CaSc2FeSe6 (R-3)

This crystal was built from SrSc2FeO6 (R-3; itself made from CaLa2FeO6 by substitution) by replacing Sr by Ca, then replacing O by Se.

r2SCAN: meta-GGA DFT (VASP), gave the structure
PBEsol: plane-wave DFT (VASP), relaxed for itself
AM05+U+SOC: plane-wave DFT (VASP; U = 5.3 eV on Fe d), at the r2SCAN geometry
sX-LDA: hybrid DFT (VASP), at the r2SCAN geometry

Computing times, on virtual CPUs of a shared Intel Xeon server
Method | k-points | One run
r2SCAN (VASP) | 6×6×6 | not given
r2SCAN (GPAW) | 6×6×6 | 17 min on 8 CPUs
PBEsol (VASP) | 6×6×6 | not given
AM05+U+SOC (VASP) | 6×6×6 | not given
mTASK (VASP) | 6×6×6 | not given
SCAN (VASP) | 6×6×6 | not given
HSE06 (VASP) | 4×4×4 | not given
sX-LDA (VASP) | 4×4×4 | not given
One run is the wall time to compute the 10-atom cell from scratch, at fixed geometry with those k-points, plus any analysis of its bands, orbitals and charges, which differs between methods.

r2SCAN tends to overstate a metal's moments. sX-LDA is the LDA with full exact exchange under Thomas-Fermi (exponential) screening. This is VASP's form of it, with one range for all crystals, so its errors needn't be those of other published forms. The density of states is a broadened average over interpolated bands, and can be 20% or more from the value at the Fermi level itself. The spins were started parallel, and another order may lie lower.

The crystal is trigonal (R-3). Its primitive cell in POSCAR format:
CaSc2FeSe6
1.0
3.4354 1.9834 6.0299
-3.4354 1.9834 6.0299
0 -3.9669 6.0299
Se Sc Fe Ca
6 2 1 1
Direct
0.7819 0.3948 0.0665
0.0665 0.7819 0.3948
0.3948 0.0665 0.7819
0.2181 0.6052 0.9335
0.6052 0.9335 0.2181
0.9335 0.2181 0.6052
0.8239 0.8239 0.8239
0.1761 0.1761 0.1761
0 0 0
0.5 0.5 0.5

Method | Formation energy (eV/atom) | Spin moment per atom (μB) | Volume per atom (Å³) | Density of states at E_F (states/eV per atom)
r2SCAN | −1.380 | 0.45 | 24.65 | 0.55
PBEsol | −1.175 | 0.18 | 22.42 | 0.58
AM05+U+SOC | n/a | 0.47 | n/a | 0.48
sX-LDA | n/a | 0.55 | n/a | n/a

It has no band gap in r2SCAN, and the states at the Fermi level are mainly Se p. PBEsol+DMFT in the program w2dynamics has no result, as it moved more charge than its fixed density allows.